Crystal record: Ba3B6SnGeO16 (P1)

This crystal was built from Ba3B6Ge2O16 (P-1) by replacing 50% of the Ge by Sn in an ordered pattern.

How was it computed?
We optimised the atoms and lattice with plane-wave PBEsol in VASP. We then ran the hybrid HSE06 (VASP) on the result.

Computing times, on virtual CPUs of a shared server
Method | k-points | One run
PBEsol (VASP) | 4×3×3 | 4.2 min on 6 CPUs
HSE06 (VASP) | 2×2×2 | 11 min on 16 CPUs
One run is the wall time to compute the 27-atom cell from scratch, at fixed geometry with those k-points, plus any analysis of its bands, orbitals and charges, which differs between methods.

What does the calculation predict?
Band gap (eV): PBEsol gives 3.39, HSE06 gives 5.26
Formation energy (eV/atom): PBEsol gives −2.532
Volume per atom (Å³): PBEsol gives 12.17

In PBEsol the gap is indirect; the valence edge is mainly O p; the conduction edge is mainly O p, Sn s and O s. mBJ in the program VASP has no result, as it failed a test of convergence.

What is known of its stability?
At 0 K, the machine-learned potential MACE-MPA-0 finds no imaginary vibration in a supercell of 54 atoms. Its PBEsol energy of mixing from Ba3B6Ge2O16 and Ba3B6Sn2O16 in the P-1 structure is +7 meV/atom.

Where are the atoms?
The crystal is triclinic (P1). Its primitive cell in POSCAR format:
Ba3B6SnGeO16
1.0
0.1198 -5.109 0.037
7.6995 0.0163 -0.0134
1.8865 -1.9157 8.3664
B O Sn Ge Ba
6 16 1 1 3
Direct
0.2116 0.7458 0.7083
0.8003 0.2609 0.2887
0.0333 0.4 0.7564
0.9508 0.5945 0.24
0.9617 0.803 0.9762
0.0459 0.1942 0.0301
0.102 0.8073 0.5644
0.9243 0.2117 0.43
0.7896 0.4321 0.6905
0.1516 0.5555 0.3499
0.506 0.777 0.6638
0.4961 0.2385 0.3432
0.2385 0.3176 0.6414
0.7235 0.6753 0.3344
0.132 0.5593 0.7937
0.8846 0.4369 0.1912
0.6938 0.8203 0.0044
0.3137 0.178 0.0052
0.0935 0.7231 0.0967
0.9224 0.2693 0.9073
0.1225 0.8663 0.8228
0.8757 0.1307 0.1839
0.8058 0.6628 0.5432
0.208 0.3316 0.4437
0.5055 0.5032 0.9895
0.3861 0.9301 0.2495
0.6212 0.075 0.7515